Relaxed structures: CdO

In CdO, one Cd atom in 16 was replaced by Gd or Er. All runs used one cell of 32 atoms, in which the atoms and the lattice relaxed.

CdO (Fm-3m), relaxed in PBEsol:
{"group": "Fm-3m", "cell": {"a": 4.69}, "sites": [["Cd", "4a", 0, 0, 0], ["O", "4b", 0, 0, 0.5]]}

Gd substituting for Cd in CdO (Fm-3m), 1 in 16, spin-polarized, relaxed in PBEsol:
{"group": "Im-3m", "cell": {"a": 9.435}, "sites": [["Cd", "6b", 0, 0, 0.5], ["Cd", "24h", 0, 0.2525, 0.2525], ["Gd", "2a", 0, 0, 0], ["O", "8c", 0.25, 0.25, 0.25], ["O", "12d", 0, 0.25, 0.5], ["O", "12e", 0, 0, 0.2462]]}

Gd substituting for Cd in CdO (Fm-3m), 1 in 16, spin-polarized, relaxed in r2SCAN:
{"group": "Im-3m", "cell": {"a": 9.472}, "sites": [["Cd", "6b", 0, 0, 0.5], ["Cd", "24h", 0, 0.2527, 0.2527], ["Gd", "2a", 0, 0, 0], ["O", "8c", 0.25, 0.25, 0.25], ["O", "12d", 0, 0.25, 0.5], ["O", "12e", 0, 0, 0.2463]]}

Er substituting for Cd in CdO (Fm-3m), 1 in 16, spin-polarized, relaxed in PBEsol:
{"group": "Im-3m", "cell": {"a": 9.415}, "sites": [["Cd", "6b", 0, 0, 0.5], ["Cd", "24h", 0, 0.2518, 0.2518], ["Er", "2a", 0, 0, 0], ["O", "8c", 0.25, 0.25, 0.25], ["O", "12d", 0, 0.25, 0.5], ["O", "12e", 0, 0, 0.2446]]}

Er substituting for Cd in CdO (Fm-3m), 1 in 16, spin-polarized, relaxed in r2SCAN:
{"group": "Im-3m", "cell": {"a": 9.452}, "sites": [["Cd", "6b", 0, 0, 0.5], ["Cd", "24h", 0, 0.2519, 0.2519], ["Er", "2a", 0, 0, 0], ["O", "8c", 0.25, 0.25, 0.25], ["O", "12d", 0, 0.25, 0.5], ["O", "12e", 0, 0, 0.2434]]}
